Relaxed structures: LiZn

In LiZn, one Zn atom in 16 was replaced by Ga or Cd. All runs used one cell of 32 atoms, in which the atoms and the lattice relaxed.

Ga substituting for Zn in LiZn (Fd-3m), 1 in 16, relaxed in PBE (GPAW):
{"group": "F-43m", "cell": {"a": 12.34}, "sites": [["Ga", "4a", 0, 0, 0], ["Li", "4c", 0.25, 0.25, 0.25], ["Li", "4d", 0.25, 0.25, 0.75], ["Li", "16e", 0.1249, 0.1249, 0.3751], ["Li", "16e", 0.1255, 0.1255, 0.8745], ["Li", "24f", 0, 0, 0.249], ["Zn", "4b", 0, 0, 0.5], ["Zn", "16e", 0.1251, 0.1251, 0.6251], ["Zn", "16e", 0.1254, 0.1254, 0.1254], ["Zn", "24g", 0.0002, 0.25, 0.25]]}

Cd substituting for Zn in LiZn (Fd-3m), 1 in 16, relaxed in PBE (GPAW):
{"group": "F-43m", "cell": {"a": 12.402}, "sites": [["Cd", "4a", 0, 0, 0], ["Li", "4c", 0.25, 0.25, 0.25], ["Li", "4d", 0.25, 0.25, 0.75], ["Li", "16e", 0.1248, 0.1248, 0.3752], ["Li", "16e", 0.1284, 0.1284, 0.8716], ["Li", "24f", 0, 0, 0.2495], ["Zn", "4b", 0, 0, 0.5], ["Zn", "16e", 0.1248, 0.1248, 0.6248], ["Zn", "16e", 0.1287, 0.1287, 0.1287], ["Zn", "24g", 0.0002, 0.25, 0.25]]}
